Trigonal Zr3NbS8 from first principles

The starting structure is a calculated one from the Alexandria database (agm006023616).

Structure relaxed by r2SCAN+rVV10 in our DFT code. Also run on that structure: the hybrid HSE06 (our DFT code). Relaxed separately: rVV10 (our DFT code).

Computing times, on virtual CPUs of a shared AMD EPYC server
Method | k-points | One run
r2SCAN+rVV10 (our DFT code) | 6×6×6 | 63 s on 1 CPU
r2SCAN+rVV10 (VASP) | 6×6×6 | not given
rVV10 (our DFT code) | 6×6×6 | 38 s on 1 CPU
r2SCAN (our DFT code) | 6×6×6 | 36 s on 1 CPU
v2-sregTM (VASP) | 6×6×6 | not given
HSE06 (our DFT code) | 6×6×6 | 98 s on 8 CPUs
HSE12s (our DFT code) | 6×6×6 | 75 s on 8 CPUs
PBEsol+DMFT (w2dynamics) | 6×6×6 | not given
One run is the wall time to compute the 12-atom cell from scratch, at fixed geometry with those k-points, plus any analysis of its bands, orbitals and charges, which differs between methods. DMFT's k-points and times are for primitive cells, which can have fewer atoms, and one run covers its bands and all the iterations of its loop.

The formation energy's elemental references include the S8 molecule. HSE06 tends to make a metal's bands too wide and its moments too large, so a GGA is often nearer to measurement. The density of states is a broadened average over interpolated bands, and can be 20% or more from the value at the Fermi level itself.

The crystal is trigonal (R-3m). Its primitive cell in fractional coordinates:
a, b, c = 7.27, 7.27, 7.27 Å; α, β, γ = 59.35°, 59.35°, 59.35°
S 0.2492 0.7492 0.2492
S 0.7508 0.2508 0.7508
S 0.2565 0.2418 0.2565
S 0.7435 0.7582 0.7435
S 0.2565 0.7565 0.7418
S 0.7435 0.2435 0.2582
S 0.2582 0.2435 0.7435
S 0.7418 0.7565 0.2565
Zr 0 0 0
Zr 0.5 0.5 0
Zr 0 0.5 0.5
Nb 0.5 0 0.5

Formation energy (eV/atom): r2SCAN+rVV10 gives −1.682, rVV10 gives −1.526
Volume per atom (Å³): r2SCAN+rVV10 gives 22.31, rVV10 gives 22.62
Bulk modulus (GPa): rVV10 gives 40
Density of states within 0.4 eV of E_F (states/eV per atom): r2SCAN+rVV10 gives 0.33, HSE06 gives 0.29, rVV10 gives 0.35
Shear modulus (GPa): rVV10 gives 19
Highest phonon at Γ (cm⁻¹): rVV10 gives 328

It has no band gap in r2SCAN+rVV10, and the states at the Fermi level are mainly Nb d and Zr d. It has none in HSE06 or HSE12s either. Dynamical mean-field theory (PBEsol+DMFT in w2dynamics; U = 3 eV and J = 0.48 eV on Nb d; a static U of 3 eV on S p) describes the paramagnet at 600 K. Such results depend on U and J, and some true Mott insulators stay metals. The paramagnet is a Fermi liquid. It has a mass enhancement of 1.1 and no large unscreened d moment.

At 0 K, rVV10 finds no imaginary vibration at the zone centre.